Relaxed structures: Te

In pure Te, every Te atom was replaced by S or Se. Each began in the structure of Te, and the atoms and the lattice relaxed within its symmetry.

Te (Pm-3m), relaxed in r2SCAN+rVV10 (VASP):
{"group": "Pm-3m", "cell": {"a": 3.174}, "sites": [["Te", "1a", 0, 0, 0]]}

Te (Pm-3m), relaxed in PBE (SIESTA):
{"group": "Pm-3m", "cell": {"a": 3.212}, "sites": [["Te", "1a", 0, 0, 0]]}

S (started in Pm-3m), relaxed in r2SCAN+rVV10 (VASP):
{"group": "P4/mmm", "cell": {"a": 2.561, "c": 2.562}, "sites": [["S", "1b", 0, 0, 0.5]]}

S (Pm-3m), relaxed in PBE (SIESTA):
{"group": "Pm-3m", "cell": {"a": 2.591}, "sites": [["S", "1a", 0, 0, 0]]}

Se (Pm-3m), relaxed in PBE (SIESTA):
{"group": "Pm-3m", "cell": {"a": 2.865}, "sites": [["Se", "1a", 0, 0, 0]]}
